Relaxed structures: CaTi2Ir2

Films of CaTi2Ir2 with (100) faces were cut to different thicknesses. Each has the bulk's composition, and bare surfaces. Indices refer to the conventional cell of the ordered crystal (I4/mmm). The in-plane lattice was held at the bulk's, and all atoms relaxed.

The (100) surface of CaTi2Ir2 (I4/mmm), 4.2 Å film, relaxed in r2SCAN:
10
Lattice="4.2261 0 0 0 10.8475 0 0 0 15.0977" pbc="T T F"
Ca 2.113 5.424 6.303
Ti 0 2.454 6.493
Ti 0 8.394 6.493
Ir 2.113 1.244 7.045
Ir 2.113 9.603 7.045
Ir 0 4.179 8.053
Ir 0 6.668 8.053
Ti 2.113 2.97 8.605
Ti 2.113 7.877 8.605
Ca 0 0 8.795

The (100) surface of CaTi2Ir2 (I4/mmm), 4.2 Å film, relaxed in PBEsol:
10
Lattice="4.1954 0 0 0 10.7868 0 0 0 15.0977" pbc="T T F"
Ca 2.098 5.393 6.406
Ti 0 2.495 6.487
Ti 0 8.292 6.487
Ir 2.098 1.25 6.972
Ir 2.098 9.537 6.972
Ir 0 4.143 8.126
Ir 0 6.644 8.126
Ti 2.098 2.899 8.611
Ti 2.098 7.888 8.611
Ca 0 0 8.692

The (100) surface of CaTi2Ir2 (I4/mmm), 6.3 Å film, relaxed in r2SCAN:
15
Lattice="4.2261 0 0 0 10.8475 0 0 0 17.1954" pbc="T T F"
Ti 0 2.618 6.526
Ti 0 8.229 6.526
Ir 2.113 1.3 6.585
Ir 2.113 9.548 6.585
Ca 2.113 5.424 6.738
Ca 0 0 8.598
Ti 2.113 2.598 8.598
Ir 0 4.067 8.598
Ir 0 6.78 8.598
Ti 2.113 8.249 8.598
Ca 2.113 5.424 10.457
Ir 2.113 1.3 10.61
Ir 2.113 9.548 10.61
Ti 0 2.618 10.669
Ti 0 8.229 10.669

The (100) surface of CaTi2Ir2 (I4/mmm), 6.3 Å film, relaxed in PBEsol:
15
Lattice="4.1954 0 0 0 10.7868 0 0 0 17.1954" pbc="T T F"
Ti 0 2.607 6.534
Ti 0 8.18 6.534
Ir 2.098 1.289 6.596
Ir 2.098 9.497 6.596
Ca 2.098 5.393 6.757
Ca 0 0 8.598
Ti 2.098 2.589 8.598
Ir 0 4.049 8.598
Ir 0 6.738 8.598
Ti 2.098 8.198 8.598
Ca 2.098 5.393 10.438
Ir 2.098 1.289 10.6
Ir 2.098 9.497 10.6
Ti 0 2.607 10.661
Ti 0 8.18 10.661

The (100) surface of CaTi2Ir2 (I4/mmm), 8.4 Å film, relaxed in r2SCAN:
20
Lattice="4.2261 0 0 0 10.8475 0 0 0 19.2931" pbc="T T F"
Ti 0 2.593 6.522
Ti 0 8.254 6.522
Ca 2.113 5.424 6.635
Ir 2.113 1.285 6.674
Ir 2.113 9.562 6.674
Ir 0 4.111 8.444
Ir 0 6.736 8.444
Ti 2.113 2.672 8.594
Ti 2.113 8.175 8.594
Ca 0 0 8.651
Ca 2.113 5.424 10.642
Ti 0 2.752 10.7
Ti 0 8.096 10.7
Ir 2.113 1.313 10.849
Ir 2.113 9.535 10.849
Ir 0 4.139 12.619
Ir 0 6.709 12.619
Ca 0 0 12.658
Ti 2.113 2.83 12.771
Ti 2.113 8.017 12.771

The (100) surface of CaTi2Ir2 (I4/mmm), 8.4 Å film, relaxed in PBEsol:
20
Lattice="4.1954 0 0 0 10.7868 0 0 0 19.2931" pbc="T T F"
Ti 0 2.586 6.537
Ti 0 8.201 6.537
Ir 2.098 1.277 6.688
Ca 2.098 5.393 6.67
Ir 2.098 9.509 6.688
Ir 0 4.089 8.463
Ir 0 6.697 8.463
Ca 0 0 8.647
Ti 2.098 2.659 8.602
Ti 2.098 8.128 8.602
Ca 2.098 5.393 10.646
Ti 0 2.734 10.692
Ti 0 8.053 10.692
Ir 2.098 1.304 10.831
Ir 2.098 9.483 10.831
Ca 0 0 12.623
Ir 0 4.116 12.605
Ir 0 6.671 12.605
Ti 2.098 2.807 12.757
Ti 2.098 7.98 12.757
